Relaxed structures: WPt5

In WPt5, every Pt atom was replaced by Cu, Ag or Au. Each began in the structure of WPt5, and the atoms and the lattice relaxed within its symmetry.

WCu5 (R32), spin-polarized, relaxed in PBEsol:
{"group": "R32", "cell": {"a": 4.449, "c": 12.806}, "sites": [["Cu", "6c", 0, 0, 0.3308], ["Cu", "9e", 0, 0.6716, 0.5], ["W", "3a", 0, 0, 0]]}

WAg5 (R32), relaxed in PBEsol:
{"group": "R32", "cell": {"a": 4.888, "c": 14.232}, "sites": [["Ag", "6c", 0, 0, 0.3324], ["Ag", "9e", 0, 0.6646, 0.5], ["W", "3a", 0, 0, 0]]}

WAu5 (R32), relaxed in PBEsol:
{"group": "R32", "cell": {"a": 4.888, "c": 14.52}, "sites": [["Au", "6c", 0, 0, 0.3345], ["Au", "9e", 0, 0.6597, 0.5], ["W", "3a", 0, 0, 0]]}

WCu5 (R32), held on the lattice of WPt5, spin-polarized, relaxed in r2SCAN:
{"group": "R32", "cell": {"a": 4.815, "c": 13.663}, "sites": [["Cu", "6c", 0, 0, 0.3306], ["Cu", "9e", 0, 0.6628, 0.5], ["W", "3a", 0, 0, 0]]}

WCu5 (R32), held on the lattice of WPt5, spin-polarized, relaxed in PBEsol:
{"group": "R32", "cell": {"a": 4.793, "c": 13.591}, "sites": [["Cu", "6c", 0, 0, 0.3311], ["Cu", "9e", 0, 0.6614, 0.5], ["W", "3a", 0, 0, 0]]}
